Hexagonal AsVSe4 from first principles

This crystal was derived from BiVSe4 (P-6m2; itself made from WSe2 by substitution) by replacing Bi by As.

Method
GPAW relaxed the cell in PBE+D3(BJ), with GPAW's PBE PAW data sets, plane waves to 550 eV, Gaussian smearing of 0.1 eV, D3(BJ) dispersion. That geometry also served for LDA (VASP). A copy was also relaxed with r2SCAN+rVV10 (our DFT code).

Computing times, on virtual CPUs of a shared Intel Xeon (Granite Rapids) server
Method | k-points | One run
PBE+D3(BJ) (GPAW) | 12×12×3 | 3.4 min on 2 CPUs
LDA (VASP) | 12×12×3 | not given
r2SCAN+rVV10 (our DFT code) | 12×12×3 | not given
One run is the wall time to compute the 6-atom cell from scratch, at fixed geometry with those k-points, plus any analysis of its bands, orbitals and charges, which differs between methods.

A machine-learned potential finds that this structure, once disturbed, distorts and gains at least 92 meV per atom. The density of states is a broadened average over interpolated bands, and can be 20% or more from the value at the Fermi level itself. In a related crystal, the density of states at E_F still moved on a denser k-mesh. The spins were started parallel, and another order may lie lower.

Structure
The crystal is hexagonal (P-6m2). Its primitive cell in POSCAR format:
AsVSe4
1.0
3.3554 0 0
-1.6777 2.9059 0
0 0 12.8524
V Se As
1 4 1
Direct
0.6667 0.3333 0.5
0.3333 0.6667 0.6231
0.6667 0.3333 0.1404
0.3333 0.6667 0.3769
0.6667 0.3333 0.8596
0.3333 0.6667 0

Properties
Property | PBE+D3(BJ) | r2SCAN+rVV10 | LDA
Formation energy (eV/atom) | −0.248 | −0.303 | n/a
Spin moment per atom (μB) | 0.16 | 0.17 | 0.14
Volume per atom (Å³) | 20.89 | 21.83 | n/a
Density of states at E_F (states/eV per atom) | 0.29 | 0.21 | 0.49

It has no band gap in PBE+D3(BJ), and the states at the Fermi level are mainly Se p and V d.